Relaxed structures: WSi4C5

One point defect at a time was put into WSi4C5: Si vacancy (site 2 of 4); W interstitial; O interstitial. The perfect cell has 40 atoms. Its lattice was held, and the atoms relaxed.

A neutral Si vacancy (site 2 of 4) in WSi4C5 (R3m), 40-atom cell, relaxed in r2SCAN (VASP):
{"group": "R3m", "cell": {"a": 6.179, "c": 39.386}, "sites": [["C", "3a", 0, 0, 0.128], ["C", "3a", 0, 0, 0.3995], ["C", "3a", 0, 0, 0.6], ["C", "3a", 0, 0, 0.8725], ["C", "3a", 0, 0, 0.9999], ["C", "9b", 0.0007, 0.5004, 0.6022], ["C", "9b", 0.0452, 0.5226, 0.0021], ["C", "9b", 0.1669, 0.3337, 0.7305], ["C", "9b", 0.1674, 0.3349, 0.2054], ["C", "9b", 0.1675, 0.3351, 0.4616], ["Si", "3a", 0, 0, 0.0483], ["Si", "3a", 0, 0, 0.4471], ["Si", "3a", 0, 0, 0.9206], ["Si", "9b", 0.0003, 0.5001, 0.4459], ["Si", "9b", 0.0025, 0.5012, 0.0491], ["Si", "9b", 0.0051, 0.5026, 0.6501], ["Si", "9b", 0.1695, 0.3389, 0.255], ["W", "3a", 0, 0, 0.1816], ["W", "9b", 0.1678, 0.3356, 0.5151]]}

A neutral Si vacancy (site 2 of 4) in WSi4C5 (R3m), 40-atom cell, relaxed in PBEsol (VASP):
{"group": "R3m", "cell": {"a": 6.173, "c": 39.378}, "sites": [["C", "3a", 0, 0, 0.1004], ["C", "3a", 0, 0, 0.3722], ["C", "3a", 0, 0, 0.5], ["C", "3a", 0, 0, 0.6284], ["C", "3a", 0, 0, 0.8996], ["C", "9b", 0.0009, 0.5004, 0.1021], ["C", "9b", 0.0435, 0.5218, 0.502], ["C", "9b", 0.1669, 0.3338, 0.2306], ["C", "9b", 0.1676, 0.3352, 0.7054], ["C", "9b", 0.1676, 0.3353, 0.9618], ["Si", "3a", 0, 0, 0.4204], ["Si", "3a", 0, 0, 0.5483], ["Si", "3a", 0, 0, 0.9472], ["Si", "9b", 0, 0.5, 0.946], ["Si", "9b", 0.0025, 0.5012, 0.5491], ["Si", "9b", 0.0054, 0.5027, 0.15], ["Si", "9b", 0.1692, 0.3384, 0.7549], ["W", "3a", 0, 0, 0.6816], ["W", "9b", 0.1674, 0.3349, 0.015]]}

A neutral W interstitial in WSi4C5 (R3m), 40-atom cell, relaxed in r2SCAN (VASP):
{"group": "R3m", "cell": {"a": 6.179, "c": 39.386}, "sites": [["C", "3a", 0, 0, 0.1043], ["C", "3a", 0, 0, 0.3739], ["C", "3a", 0, 0, 0.5], ["C", "3a", 0, 0, 0.6262], ["C", "3a", 0, 0, 0.8969], ["C", "9b", 0.0009, 0.5004, 0.5003], ["C", "9b", 0.0025, 0.5012, 0.6244], ["C", "9b", 0.0028, 0.5014, 0.1045], ["C", "9b", 0.03, 0.515, 0.3772], ["C", "9b", 0.1672, 0.3344, 0.2284], ["Si", "3a", 0, 0, 0.1518], ["Si", "3a", 0, 0, 0.4208], ["Si", "3a", 0, 0, 0.5465], ["Si", "3a", 0, 0, 0.9454], ["Si", "9b", 0.001, 0.5005, 0.1516], ["Si", "9b", 0.0027, 0.5014, 0.5475], ["Si", "9b", 0.003, 0.5015, 0.4235], ["Si", "9b", 0.175, 0.3501, 0.2752], ["W", "3a", 0, 0, 0.3186], ["W", "3a", 0, 0, 0.681], ["W", "9b", 0.042, 0.521, 0.6857]]}

A neutral W interstitial in WSi4C5 (R3m), 40-atom cell, relaxed in PBEsol (VASP):
{"group": "R3m", "cell": {"a": 6.173, "c": 39.378}, "sites": [["C", "3a", 0, 0, 0], ["C", "3a", 0, 0, 0.1268], ["C", "3a", 0, 0, 0.3972], ["C", "3a", 0, 0, 0.6043], ["C", "3a", 0, 0, 0.8731], ["C", "9b", 0.0011, 0.5005, 0.0003], ["C", "9b", 0.0034, 0.5017, 0.6043], ["C", "9b", 0.0037, 0.5019, 0.1251], ["C", "9b", 0.029, 0.5145, 0.8771], ["C", "9b", 0.1671, 0.3342, 0.7286], ["Si", "3a", 0, 0, 0.0467], ["Si", "3a", 0, 0, 0.4455], ["Si", "3a", 0, 0, 0.6518], ["Si", "3a", 0, 0, 0.9202], ["Si", "9b", 0.0012, 0.5006, 0.6515], ["Si", "9b", 0.0026, 0.5013, 0.9235], ["Si", "9b", 0.0029, 0.5015, 0.0476], ["Si", "9b", 0.1753, 0.3507, 0.7754], ["W", "3a", 0, 0, 0.1809], ["W", "3a", 0, 0, 0.8182], ["W", "9b", 0.0431, 0.5216, 0.1853]]}

A neutral O interstitial in WSi4C5 (R3m), 40-atom cell, relaxed in r2SCAN (VASP):
41
Lattice="-3.0897 -5.3515 0 -6.1794 0 0 0 -3.5677 -13.1287" pbc="T T T"
Si -6.145 -7.141 -12.586
Si -3.076 -7.127 -12.563
Si -1.533 -4.427 -12.586
Si -4.626 -4.455 -12.54
C -6.118 -7.137 -10.714
C -3.039 -7.106 -10.658
C -1.515 -4.405 -10.714
C -4.618 -4.45 -10.638
Si -7.649 -6.2 -10.287
Si -3.065 -3.554 -10.061
Si -4.591 -6.242 -10.04
Si -6.156 -3.531 -10.04
O -7.339 -6.021 -8.659
C -4.608 -6.34 -8.168
C -3.06 -3.551 -8.184
C -6.25 -3.496 -8.168
C -7.896 -6.343 -7.446
W -1.612 -2.714 -7.166
W -6.077 -5.293 -7.081
W -3.358 -5.235 -7
W -4.667 -2.967 -7
C -6.22 -5.375 -4.977
C -1.581 -2.697 -5.022
C -3.126 -5.373 -4.943
C -4.671 -2.696 -4.943
Si -7.751 -4.471 -4.402
Si -4.684 -4.488 -4.379
Si -6.224 -1.81 -4.39
Si -3.113 -1.802 -4.402
C -7.736 -4.461 -2.505
C -4.651 -4.469 -2.486
C -6.193 -1.792 -2.495
C -3.097 -1.793 -2.505
Si -6.194 -5.36 -1.919
Si -3.097 -5.352 -1.918
Si -4.638 -2.682 -1.918
Si -1.555 -2.682 -1.913
C -6.182 -5.353 -0.044
C -9.251 -5.341 -0.035
C -7.707 -2.666 -0.023
C -4.616 -2.665 -0.035

A neutral O interstitial in WSi4C5 (R3m), 40-atom cell, relaxed in PBEsol (VASP):
41
Lattice="-3.0864 -5.3459 0 -6.1729 0 0 0 -3.5639 -13.126" pbc="T T T"
Si -6.131 -7.136 -12.585
Si -3.071 -7.119 -12.554
Si -1.53 -4.414 -12.585
Si -4.619 -4.449 -12.529
C -6.097 -7.135 -10.714
C -1.512 -4.385 -10.714
C -3.028 -7.094 -10.644
C -4.612 -4.445 -10.625
Si -7.626 -6.185 -10.317
Si -4.581 -6.236 -10.024
Si -6.147 -3.522 -10.024
Si -3.061 -3.549 -10.041
O -7.269 -5.978 -8.685
C -3.088 -3.565 -8.156
C -4.629 -6.343 -8.145
C -6.265 -3.511 -8.145
C -7.909 -6.348 -7.545
W -6.089 -5.298 -7.068
W -1.623 -2.719 -7.144
W -3.348 -5.265 -6.996
W -4.69 -2.94 -6.996
C -6.213 -5.369 -4.988
C -1.581 -2.695 -5.017
C -3.122 -5.369 -4.946
C -4.667 -2.692 -4.946
Si -7.746 -4.465 -4.403
Si -4.675 -4.481 -4.38
Si -6.219 -1.809 -4.392
Si -3.11 -1.803 -4.403
C -7.725 -4.456 -2.507
C -4.643 -4.463 -2.486
C -6.185 -1.789 -2.492
C -3.092 -1.789 -2.507
Si -6.187 -5.354 -1.921
Si -3.09 -5.345 -1.919
Si -4.631 -2.676 -1.919
Si -1.551 -2.678 -1.91
C -9.236 -5.332 -0.034
C -6.176 -5.348 -0.046
C -7.695 -2.66 -0.014
C -4.606 -2.66 -0.034
